Trigonal AuSb2GaSe5 from first principles

AuSb2GaSe5 was built from CuSb2GaTe5 (P3m1; itself made from Ge2Sb2Te5 by substitution) by replacing Te by Se, then replacing Cu by Au.

How was it computed?
VASP relaxed the cell in PBE+D3(BJ), with PBE PAW potentials (Ga_d, Se, Sb, Au), a 520 eV cutoff, Gaussian smearing of 0.1 eV.

Computing times, on virtual CPUs of a shared server
Method | k-points | One run
PBE+D3(BJ) (VASP) | 9×9×2 | 2.6 min on 1 CPU
r2SCAN+rVV10 (VASP) | 9×9×2 | 19 min on 2 CPUs
One run is the wall time to compute the 9-atom cell from scratch, at fixed geometry with those k-points, plus any analysis of its bands, orbitals and charges, which differs between methods.

The density of states is a broadened average over interpolated bands, and can be 20% or more from the value at the Fermi level itself.

What does the calculation predict?
Method | Formation energy (eV/atom) | Volume per atom (Å³) | Density of states at E_F (states/eV per atom)
PBE+D3(BJ) | −0.237 | 23.25 | 0.22

It has no band gap in PBE+D3(BJ). Local-orbital optB88-vdW in the program CP2K disagrees on the volume per atom, giving 25.08 Å³.

Where are the atoms?
The crystal is trigonal (P3m1). Its primitive cell in fractional coordinates:
a, b, c = 3.965, 3.965, 15.371 Å; α, β, γ = 90°, 90°, 120°
Au 0.6667 0.3333 0.9004
Ga 0.3333 0.6667 0.093
Sb 0 0 0.3172
Sb 0 0 0.688
Se 0 0 0.0004
Se 0.6667 0.3333 0.1927
Se 0.3333 0.6667 0.8048
Se 0.3333 0.6667 0.4197
Se 0.6667 0.3333 0.5838